Relaxed structures: CdSnP2

Biaxial strain was applied to CdSnP2 in the (100) plane. Positive strain is tensile. The atoms and the rest of the lattice relaxed, so that the only stress is the imposed one.

CdSnP2 (I-42d), -2% biaxial strain in the (100) plane, relaxed in HSE06 (VASP):
{"group": "I2_12_12_1", "cell": {"a": 5.813, "b": 6.06, "c": 11.351}, "sites": [["Cd", "4c", 0, 0.25, 0.6235], ["P", "4a", 0.2428, 0.5, 0.25], ["P", "4b", 0.25, 0.0117, 0], ["Sn", "4c", 0, 0.25, 0.126]]}

CdSnP2 (I-42d), -2% biaxial strain in the (100) plane, relaxed in PBEsol (VASP):
{"group": "I2_12_12_1", "cell": {"a": 5.773, "b": 6.024, "c": 11.336}, "sites": [["Cd", "4c", 0, 0.25, 0.6235], ["P", "4a", 0.248, 0.5, 0.25], ["P", "4b", 0.25, 0.007, 0], ["Sn", "4c", 0, 0.25, 0.1261]]}

CdSnP2 (I-42d), -2% biaxial strain in the (100) plane, relaxed in r2SCAN (VASP):
{"group": "I2_12_12_1", "cell": {"a": 5.814, "b": 6.063, "c": 11.365}, "sites": [["Cd", "4c", 0, 0.25, 0.6235], ["P", "4a", 0.2443, 0.5, 0.25], ["P", "4b", 0.25, 0.0104, 0], ["Sn", "4c", 0, 0.25, 0.126]]}

CdSnP2 (I-42d), -1% biaxial strain in the (100) plane, relaxed in HSE06 (VASP):
{"group": "I2_12_12_1", "cell": {"a": 5.873, "b": 5.996, "c": 11.467}, "sites": [["Cd", "4c", 0, 0.25, 0.6243], ["P", "4a", 0.2415, 0.5, 0.25], ["P", "4b", 0.25, 0.0107, 0], ["Sn", "4c", 0, 0.25, 0.1255]]}

CdSnP2 (I-42d), -1% biaxial strain in the (100) plane, relaxed in PBEsol (VASP):
{"group": "I2_12_12_1", "cell": {"a": 5.832, "b": 5.957, "c": 11.452}, "sites": [["Cd", "4c", 0, 0.25, 0.6243], ["P", "4a", 0.2466, 0.5, 0.25], ["P", "4b", 0.25, 0.0058, 0], ["Sn", "4c", 0, 0.25, 0.1255]]}

CdSnP2 (I-42d), -1% biaxial strain in the (100) plane, relaxed in r2SCAN (VASP):
{"group": "I2_12_12_1", "cell": {"a": 5.874, "b": 5.998, "c": 11.481}, "sites": [["Cd", "4c", 0, 0.25, 0.6243], ["P", "4a", 0.243, 0.5, 0.25], ["P", "4b", 0.25, 0.0093, 0], ["Sn", "4c", 0, 0.25, 0.1255]]}

CdSnP2 (I-42d), +1% biaxial strain in the (100) plane, relaxed in HSE06 (VASP):
{"group": "I2_12_12_1", "cell": {"a": 5.868, "b": 5.991, "c": 11.698}, "sites": [["Cd", "4c", 0, 0.25, 0.6244], ["P", "4a", 0.2413, 0, 0.25], ["P", "4b", 0.25, 0.4892, 0], ["Sn", "4c", 0, 0.25, 0.1254]]}

CdSnP2 (I-42d), +1% biaxial strain in the (100) plane, relaxed in PBEsol (VASP):
{"group": "I2_12_12_1", "cell": {"a": 5.823, "b": 5.95, "c": 11.683}, "sites": [["Cd", "4c", 0, 0.25, 0.6243], ["P", "4a", 0.2466, 0, 0.25], ["P", "4b", 0.25, 0.4943, 0], ["Sn", "4c", 0, 0.25, 0.1255]]}

CdSnP2 (I-42d), +1% biaxial strain in the (100) plane, relaxed in r2SCAN (VASP):
{"group": "I2_12_12_1", "cell": {"a": 5.866, "b": 5.992, "c": 11.713}, "sites": [["Cd", "4c", 0, 0.25, 0.6243], ["P", "4a", 0.2429, 0, 0.25], ["P", "4b", 0.25, 0.4907, 0], ["Sn", "4c", 0, 0.25, 0.1254]]}

CdSnP2 (I-42d), +2% biaxial strain in the (100) plane, relaxed in HSE06 (VASP):
{"group": "I2_12_12_1", "cell": {"a": 5.802, "b": 6.051, "c": 11.814}, "sites": [["Cd", "4c", 0, 0.25, 0.6238], ["P", "4a", 0.2423, 0, 0.25], ["P", "4b", 0.25, 0.4881, 0], ["Sn", "4c", 0, 0.25, 0.1258]]}

CdSnP2 (I-42d), +2% biaxial strain in the (100) plane, relaxed in PBEsol (VASP):
{"group": "I2_12_12_1", "cell": {"a": 5.754, "b": 6.009, "c": 11.799}, "sites": [["Cd", "4c", 0, 0.25, 0.6237], ["P", "4a", 0.2478, 0, 0.25], ["P", "4b", 0.25, 0.4932, 0], ["Sn", "4c", 0, 0.25, 0.1259]]}

CdSnP2 (I-42d), +2% biaxial strain in the (100) plane, relaxed in r2SCAN (VASP):
{"group": "I2_12_12_1", "cell": {"a": 5.799, "b": 6.052, "c": 11.829}, "sites": [["Cd", "4c", 0, 0.25, 0.6238], ["P", "4a", 0.2439, 0, 0.25], ["P", "4b", 0.25, 0.4896, 0], ["Sn", "4c", 0, 0.25, 0.1258]]}

CdSnP2 (I-42d), +2% biaxial strain in the (100) plane, other dimensions held, relaxed in HSE06 (VASP):
{"group": "I2_12_12_1", "cell": {"a": 5.932, "b": 6.051, "c": 11.814}, "sites": [["Cd", "4c", 0, 0.25, 0.6245], ["P", "4a", 0.2401, 0, 0.25], ["P", "4b", 0.25, 0.4882, 0], ["Sn", "4c", 0, 0.25, 0.1254]]}

CdSnP2 (I-42d), +2% biaxial strain in the (100) plane, other dimensions held, relaxed in PBEsol (VASP):
{"group": "I2_12_12_1", "cell": {"a": 5.891, "b": 6.009, "c": 11.799}, "sites": [["Cd", "4c", 0, 0.25, 0.6245], ["P", "4a", 0.2456, 0, 0.25], ["P", "4b", 0.25, 0.4936, 0], ["Sn", "4c", 0, 0.25, 0.1254]]}

CdSnP2 (I-42d), +2% biaxial strain in the (100) plane, other dimensions held, relaxed in r2SCAN (VASP):
{"group": "I2_12_12_1", "cell": {"a": 5.933, "b": 6.052, "c": 11.829}, "sites": [["Cd", "4c", 0, 0.25, 0.6245], ["P", "4a", 0.2418, 0, 0.25], ["P", "4b", 0.25, 0.4898, 0], ["Sn", "4c", 0, 0.25, 0.1254]]}
